Li2MgI4 (Imma)

Li2MgI4 was modelled from Li2MgBr4 (Cmmm) by replacing Br by I, then rearranging the Li and Mg atoms into a pattern of space group Imma.

How was it computed?
The geometry is from HSE06 (VASP, 520 eV cutoff) under symmetry constraints. Single-point runs followed with G0W0@r2SCAN (VASP).

Computing times, on virtual CPUs of a shared AMD EPYC server
Method | k-points | One run
HSE06 (VASP) | 2×2×2 | not given
r2SCAN (VASP) | 5×5×5 | not given
TASK (GPAW) | 5×5×5 | 20 min on 8 CPUs
HSE12 (VASP) | 3×3×3 | not given
G0W0@r2SCAN (VASP) | 2×2×2 | not given
evGW0@PBEsol (VASP) | 2×2×2 | not given
One run is the wall time to compute the 14-atom cell from scratch, at fixed geometry with those k-points, plus any analysis of its bands, orbitals and charges, which differs between methods. Semilocal runs correct the energies, forces and stresses of HSE06 (VASP) for a coarse k-mesh, and a single run's time leaves them out.

A machine-learned potential finds that this structure, once disturbed, distorts and gains at least 22 meV per atom. The G0W0@r2SCAN gap is rough, as its basis and k-mesh aren't fully converged. Spin-orbit coupling is left out of the properties listed below, though the crystal holds I. The formation energy's elemental references include the I2 molecule. The HSE06 k-mesh is coarse, which can put its gap about 0.05 eV off.

Where are the atoms?
The crystal is orthorhombic (Imma). Its primitive cell in POSCAR format:
Li2MgI4
1.0
0 8.5905 0
-5.7512 4.2953 4.3019
5.7512 4.2953 4.3019
Li Mg I
4 2 8
Direct
0.75 0 0.5
0.25 0.5 0
0.75 0.5 0.5
0.25 0.5 0.5
0.25 0 0.5
0.75 0.5 0
0.7369 0.2661 0.2601
0.2369 0.2601 0.2661
0.2631 0.7399 0.7339
0.7631 0.7339 0.7399
0.7414 0.7558 0.2442
0.2586 0.7558 0.2442
0.7586 0.2442 0.7558
0.2414 0.2442 0.7558

What does the calculation predict?
Method | Band gap (eV) | Formation energy (eV/atom) | Volume per atom (Å³)
HSE06 | 3.28 | −1.281 | 30.36
G0W0@r2SCAN | 4.28 | n/a | n/a

In HSE06 the gap is direct in this ordered cell; the valence edge is mainly I p; the conduction edge is mainly Mg s and I d. The self-consistent evGW0@PBEsol in the program VASP gives a band gap of 4.01 eV. Local-orbital PBEsol in the program SIESTA disagrees on the band gap, giving 2.17 eV.

What is known of its stability?
At 0 K, the machine-learned potential PET-MAD-S 1.6 finds no imaginary vibration at the zone centre. In HSE06 another ordering, of space group Cmmm, lies 57 meV/atom lower.